Relaxed structures: Mn3Ni5

A uniaxial stress strained Mn3Ni5 along [010]. Positive strain is tensile. Indices refer to the conventional cell of the ordered crystal (Cmmm). On the tetragonal axes of the simpler crystal in which Mn and Ni aren't told apart, [010] is of the type <110>. The atoms and the rest of the lattice relaxed, so that the only stress is the imposed one.

Mn3Ni5 (Cmmm), -2% uniaxial strain along [010], spin-polarized, relaxed in PBEsol (VASP):
{"group": "Cmmm", "cell": {"a": 6.788, "b": 7.173, "c": 3.691}, "sites": [["Mn", "2a", 0, 0, 0], ["Mn", "4j", 0, 0.2717, 0.5], ["Ni", "2b", 0, 0.5, 0], ["Ni", "4e", 0.25, 0.25, 0], ["Ni", "4h", 0.235, 0, 0.5]]}

Mn3Ni5 (Cmmm), -1% uniaxial strain along [010], spin-polarized, relaxed in PBEsol (VASP):
{"group": "Cmmm", "cell": {"a": 6.733, "b": 7.247, "c": 3.693}, "sites": [["Mn", "2a", 0, 0, 0], ["Mn", "4j", 0, 0.2719, 0.5], ["Ni", "2b", 0, 0.5, 0], ["Ni", "4e", 0.25, 0.25, 0], ["Ni", "4h", 0.2343, 0, 0.5]]}

Mn3Ni5 (Cmmm), +1% uniaxial strain along [010], spin-polarized, relaxed in PBEsol (VASP):
{"group": "Cmmm", "cell": {"a": 6.61, "b": 7.393, "c": 3.707}, "sites": [["Mn", "2a", 0, 0, 0], ["Mn", "4j", 0, 0.2723, 0.5], ["Ni", "2b", 0, 0.5, 0], ["Ni", "4e", 0.25, 0.25, 0], ["Ni", "4h", 0.2327, 0, 0.5]]}

Mn3Ni5 (Cmmm), +2% uniaxial strain along [010], spin-polarized, relaxed in PBEsol (VASP):
{"group": "Cmmm", "cell": {"a": 6.54, "b": 7.466, "c": 3.72}, "sites": [["Mn", "2a", 0, 0, 0], ["Mn", "4j", 0, 0.2723, 0.5], ["Ni", "2b", 0, 0.5, 0], ["Ni", "4e", 0.25, 0.25, 0], ["Ni", "4h", 0.2319, 0, 0.5]]}

Mn3Ni5 (Cmmm), +2% uniaxial strain along [010], other dimensions held, spin-polarized, relaxed in PBEsol (VASP):
{"group": "Cmmm", "cell": {"a": 6.674, "b": 7.466, "c": 3.698}, "sites": [["Mn", "2a", 0, 0, 0], ["Mn", "4j", 0, 0.2719, 0.5], ["Ni", "2b", 0, 0.5, 0], ["Ni", "4e", 0.25, 0.25, 0], ["Ni", "4h", 0.2338, 0, 0.5]]}
